Computed properties of ScBiRu2O6 (P4/mmm)

This crystal was built from ScBiFe2O6 (P2/m; itself made from BiFeO3 by substitution) by replacing Fe by Ru.

Structure relaxed by PBEsol in the program VASP. Relaxed separately: the machine-learned potential PET-OMat-S.

Computing times, on virtual CPUs of a shared server
Method | k-points | One run
PBEsol (VASP) | 9×6×6 | 3.1 min on 1 CPU
r2SCAN (VASP) | 9×6×6 | 4.1 min on 2 CPUs
PET-OMat-S | n/a | under 1 s on 1 CPU
One run is the wall time to compute the 10-atom cell from scratch, at fixed geometry with those k-points, plus any analysis of its bands, orbitals and charges, which differs between methods.

A machine-learned potential finds that this structure, once disturbed, distorts and gains at least 405 meV per atom. The density of states is a broadened average over interpolated bands, and can be 20% or more from the value at the Fermi level itself. The orbitals' densities at the program's own Fermi level add up to more than the PBEsol density of states. Two such values in three are over 10% too low, and some by half.

The crystal is tetragonal (P4/mmm). Its primitive cell in extended XYZ format, in Å:
10
Lattice="3.6343 0 0.0179 0 5.6757 0 -0.0279 0 5.6756" pbc="T T T"
O 1.797 1.679 4.006
O 1.797 3.997 4.006
O -0.014 0 2.838
O 1.809 3.997 1.688
O 1.809 1.679 1.688
O 0 2.838 0
Sc -0.014 2.838 2.838
Ru 1.803 0 2.847
Ru 1.817 2.838 0.009
Bi 0 0 0

Formation energy (eV/atom): PBEsol gives −1.204
Volume per atom (Å³): PBEsol gives 11.71, PET-OMat-S gives 12.24
Density of states at E_F (states/eV per atom): PBEsol gives 0.33

It has no band gap in PBEsol.

At 0 K, PET-OMat-S finds it unstable, with imaginary vibration at the zone centre (down to 245i cm⁻¹).